Relaxed structures: HfB2

In HfB2, one Hf atom in 8 was replaced by Li, Ni or Rh. All runs used one cell of 24 atoms, in which the atoms and the lattice relaxed.

HfB2 (P6/mmm), relaxed in r2SCAN+rVV10:
{"group": "P6/mmm", "cell": {"a": 3.132, "c": 3.472}, "sites": [["B", "2d", "1/3", "2/3", 0.5], ["Hf", "1a", 0, 0, 0]]}

Li substituting for Hf in HfB2 (P6/mmm), 1 in 8, relaxed in r2SCAN:
{"group": "P6/mmm", "cell": {"a": 6.247, "c": 6.961}, "sites": [["B", "4h", "1/3", "2/3", 0.2523], ["B", "12o", 0.1662, 0.3325, 0.2489], ["Hf", "1b", 0, 0, 0.5], ["Hf", "3f", 0, 0.5, 0], ["Hf", "3g", 0, 0.5, 0.5], ["Li", "1a", 0, 0, 0]]}

Li substituting for Hf in HfB2 (P6/mmm), 1 in 8, relaxed in PBEsol:
{"group": "P6/mmm", "cell": {"a": 6.228, "c": 6.896}, "sites": [["B", "4h", "1/3", "2/3", 0.2519], ["B", "12o", 0.1663, 0.3326, 0.2491], ["Hf", "1b", 0, 0, 0.5], ["Hf", "3f", 0, 0.5, 0], ["Hf", "3g", 0, 0.5, 0.5], ["Li", "1a", 0, 0, 0]]}

Li substituting for Hf in HfB2 (P6/mmm), 1 in 8, relaxed in r2SCAN+rVV10:
{"group": "P6/mmm", "cell": {"a": 6.239, "c": 6.944}, "sites": [["B", "4h", "1/3", "2/3", 0.2522], ["B", "12o", 0.1662, 0.3324, 0.2488], ["Hf", "1b", 0, 0, 0.5], ["Hf", "3f", 0, 0.5, 0], ["Hf", "3g", 0, 0.5, 0.5], ["Li", "1a", 0, 0, 0]]}

Li substituting for Hf in HfB2 (P6/mmm), 1 in 8, relaxed in HSE06:
{"group": "P6/mmm", "cell": {"a": 6.245, "c": 6.954}, "sites": [["B", "4h", "1/3", "2/3", 0.2523], ["B", "12o", 0.1663, 0.3326, 0.249], ["Hf", "1b", 0, 0, 0.5], ["Hf", "3f", 0, 0.5, 0], ["Hf", "3g", 0, 0.5, 0.5], ["Li", "1a", 0, 0, 0]]}

Li substituting for Hf in HfB2 (P6/mmm), 1 in 8, relaxed in HISS:
{"group": "P6/mmm", "cell": {"a": 6.226, "c": 6.936}, "sites": [["B", "4h", "1/3", "2/3", 0.2524], ["B", "12o", 0.1663, 0.3327, 0.2491], ["Hf", "1b", 0, 0, 0.5], ["Hf", "3f", 0, 0.5, 0], ["Hf", "3g", 0, 0.5, 0.5], ["Li", "1a", 0, 0, 0]]}

Ni substituting for Hf in HfB2 (P6/mmm), 1 in 8, relaxed in r2SCAN:
24
Lattice="6.2503 -0.0093 0 -3.1332 5.4172 0 0 0 6.9189" pbc="T T T"
Ni 5.956 0.281 0.015
Hf 1.559 2.705 0.015
Hf 4.66 2.727 0.015
Hf -0.036 5.408 0.015
B 1.558 0.887 1.74
B 4.682 0.889 1.737
B -0.004 1.794 1.734
B -0.003 3.598 1.748
B 3.121 3.598 1.741
B -1.572 4.504 1.741
B 1.56 4.502 1.736
B 3.121 1.79 1.751
Hf 1.566 2.688 3.474
Hf 4.689 2.687 3.474
Hf -0.003 5.395 3.474
Hf 3.115 5.401 3.474
B 1.558 0.887 5.208
B 4.682 0.889 5.212
B -0.004 1.794 5.215
B 3.121 1.79 5.198
B -0.003 3.598 5.2
B 3.121 3.598 5.207
B -1.572 4.504 5.208
B 1.56 4.502 5.213

Ni substituting for Hf in HfB2 (P6/mmm), 1 in 8, relaxed in PBEsol:
24
Lattice="6.2271 -0.0053 0 -3.1181 5.395 0 0 0 6.849" pbc="T T T"
Ni 6.008 0.199 0.015
Hf 1.551 2.697 0.015
Hf 4.649 2.711 0.015
Hf -0.029 5.39 0.015
B 1.549 0.89 1.721
B 4.664 0.891 1.717
B -0.006 1.791 1.717
B 3.107 1.789 1.729
B -0.005 3.589 1.728
B 3.107 3.59 1.723
B -1.566 4.49 1.723
B 1.552 4.49 1.718
Hf 1.555 2.686 3.439
Hf 4.668 2.685 3.439
Hf -0.005 5.382 3.439
Hf 3.103 5.386 3.439
B 3.107 1.789 5.15
B 1.549 0.89 5.157
B 4.664 0.891 5.161
B -0.006 1.791 5.162
B -0.005 3.589 5.151
B 3.107 3.59 5.155
B -1.566 4.49 5.155
B 1.552 4.49 5.16

Ni substituting for Hf in HfB2 (P6/mmm), 1 in 8, relaxed in r2SCAN+rVV10:
24
Lattice="6.2413 -0.0086 0 -3.1281 5.4089 0 0 0 6.9014" pbc="T T T"
Ni 5.958 0.267 0.015
Hf 1.556 2.701 0.015
Hf 4.655 2.722 0.015
Hf -0.035 5.4 0.015
B 1.555 0.886 1.735
B 4.675 0.888 1.732
B -0.004 1.792 1.729
B 3.116 1.788 1.746
B -0.003 3.594 1.743
B 3.117 3.594 1.736
B -1.57 4.498 1.736
B 1.558 4.496 1.731
Hf 1.563 2.685 3.465
Hf 4.681 2.684 3.465
Hf -0.004 5.389 3.465
Hf 3.11 5.394 3.465
B 1.555 0.886 5.196
B 4.675 0.888 5.199
B -0.004 1.792 5.202
B 3.116 1.788 5.185
B -0.003 3.594 5.187
B 3.117 3.594 5.195
B -1.57 4.498 5.195
B 1.558 4.496 5.2

Ni substituting for Hf in HfB2 (P6/mmm), 1 in 8, relaxed in HSE06:
24
Lattice="6.2506 -0.0088 0 -3.1329 5.4167 0 0 0 6.909" pbc="T T T"
Ni 5.961 0.272 0.015
Hf 1.56 2.706 0.015
Hf 4.66 2.728 0.015
Hf -0.037 5.407 0.015
B 1.56 0.889 1.74
B 4.681 0.89 1.735
B -0.005 1.795 1.733
B 3.122 1.79 1.749
B -0.003 3.598 1.747
B 3.121 3.596 1.742
B -1.57 4.503 1.741
B 1.558 4.501 1.736
Hf 1.565 2.689 3.469
Hf 4.689 2.687 3.469
Hf -0.003 5.396 3.469
Hf 3.114 5.402 3.469
B 1.56 0.889 5.198
B 4.681 0.89 5.203
B -0.005 1.795 5.206
B 3.122 1.79 5.19
B -0.003 3.598 5.192
B 3.121 3.596 5.197
B -1.57 4.503 5.198
B 1.558 4.501 5.203

Ni substituting for Hf in HfB2 (P6/mmm), 1 in 8, relaxed in HISS:
24
Lattice="6.2337 -0.0101 0 -3.1256 5.4023 0 0 0 6.8901" pbc="T T T"
Ni 5.927 0.288 0.015
Hf 1.555 2.698 0.015
Hf 4.646 2.72 0.015
Hf -0.039 5.392 0.015
B 1.558 0.886 1.737
B 4.668 0.887 1.732
B -0.004 1.791 1.729
B 3.114 1.783 1.746
B -0.002 3.587 1.743
B 3.113 3.583 1.738
B -1.564 4.489 1.737
B 1.552 4.487 1.732
Hf 1.561 2.68 3.46
Hf 4.677 2.678 3.46
Hf -0.003 5.38 3.46
Hf 3.106 5.385 3.46
B 1.558 0.886 5.183
B 4.668 0.887 5.188
B -0.004 1.791 5.191
B 3.114 1.783 5.174
B -0.002 3.587 5.177
B 3.113 3.583 5.182
B -1.564 4.489 5.183
B 1.552 4.487 5.188

Rh substituting for Hf in HfB2 (P6/mmm), 1 in 8, relaxed in r2SCAN:
{"group": "P6/mmm", "cell": {"a": 6.256, "c": 6.923}, "sites": [["B", "4h", "1/3", "2/3", 0.2497], ["B", "12o", 0.1673, 0.3346, 0.2514], ["Hf", "1b", 0, 0, 0.5], ["Hf", "3f", 0, 0.5, 0], ["Hf", "3g", 0, 0.5, 0.5], ["Rh", "1a", 0, 0, 0]]}

Rh substituting for Hf in HfB2 (P6/mmm), 1 in 8, relaxed in PBEsol:
{"group": "P6/mmm", "cell": {"a": 6.238, "c": 6.852}, "sites": [["B", "4h", "1/3", "2/3", 0.2494], ["B", "12o", 0.1673, 0.3346, 0.2512], ["Hf", "1b", 0, 0, 0.5], ["Hf", "3f", 0, 0.5, 0], ["Hf", "3g", 0, 0.5, 0.5], ["Rh", "1a", 0, 0, 0]]}

Rh substituting for Hf in HfB2 (P6/mmm), 1 in 8, relaxed in r2SCAN+rVV10:
{"group": "P6/mmm", "cell": {"a": 6.248, "c": 6.905}, "sites": [["B", "4h", "1/3", "2/3", 0.2497], ["B", "12o", 0.1673, 0.3346, 0.2513], ["Hf", "1b", 0, 0, 0.5], ["Hf", "3f", 0, 0.5, 0], ["Hf", "3g", 0, 0.5, 0.5], ["Rh", "1a", 0, 0, 0]]}

Rh substituting for Hf in HfB2 (P6/mmm), 1 in 8, relaxed in HSE06:
{"group": "P6/mmm", "cell": {"a": 6.259, "c": 6.898}, "sites": [["B", "4h", "1/3", "2/3", 0.2499], ["B", "12o", 0.1675, 0.335, 0.2515], ["Hf", "1b", 0, 0, 0.5], ["Hf", "3f", 0, 0.5, 0], ["Hf", "3g", 0, 0.5, 0.5], ["Rh", "1a", 0, 0, 0]]}

Rh substituting for Hf in HfB2 (P6/mmm), 1 in 8, relaxed in HISS:
{"group": "P6/mmm", "cell": {"a": 6.24, "c": 6.876}, "sites": [["B", "4h", "1/3", "2/3", 0.25], ["B", "12o", 0.1675, 0.335, 0.2516], ["Hf", "1b", 0, 0, 0.5], ["Hf", "3f", 0, 0.5, 0], ["Hf", "3g", 0, 0.5, 0.5], ["Rh", "1a", 0, 0, 0]]}
